Relaxed structures: In2Ga2AsSb3

In In2Ga2AsSb3, every As atom was replaced by N or P. Each began in the structure of In2Ga2AsSb3, and the atoms and the lattice relaxed within its symmetry.

In2Ga2AsSb3 (P4mm), unstable to distortion according to a learned potential, relaxed in r2SCAN (VASP):
{"group": "P4mm", "cell": {"a": 4.167, "c": 11.576}, "sites": [["As", "1a", 0, 0, 0.2407], ["Ga", "1a", 0, 0, 0.0185], ["Ga", "1b", 0.5, 0.5, 0.2464], ["In", "1a", 0, 0, 0.4867], ["In", "1b", 0.5, 0.5, 0.7489], ["Sb", "1a", 0, 0, 0.7629], ["Sb", "1b", 0.5, 0.5, 0.0138], ["Sb", "1b", 0.5, 0.5, 0.4822]]}

In2Ga2AsSb3 (P4mm), unstable to distortion according to a learned potential, relaxed in MS-B86bl (VASP):
{"group": "P4mm", "cell": {"a": 4.152, "c": 11.577}, "sites": [["As", "1a", 0, 0, 0.2429], ["Ga", "1a", 0, 0, 0.0213], ["Ga", "1b", 0.5, 0.5, 0.2439], ["In", "1a", 0, 0, 0.4915], ["In", "1b", 0.5, 0.5, 0.7425], ["Sb", "1a", 0, 0, 0.7677], ["Sb", "1b", 0.5, 0.5, 0.0085], ["Sb", "1b", 0.5, 0.5, 0.4817]]}

In2Ga2AsSb3 (P4mm), unstable to distortion according to a learned potential, relaxed in mBEEF (VASP):
{"group": "P4mm", "cell": {"a": 4.131, "c": 11.525}, "sites": [["As", "1a", 0, 0, 0.2429], ["Ga", "1a", 0, 0, 0.0215], ["Ga", "1b", 0.5, 0.5, 0.2431], ["In", "1a", 0, 0, 0.4918], ["In", "1b", 0.5, 0.5, 0.743], ["Sb", "1a", 0, 0, 0.7673], ["Sb", "1b", 0.5, 0.5, 0.0089], ["Sb", "1b", 0.5, 0.5, 0.4816]]}
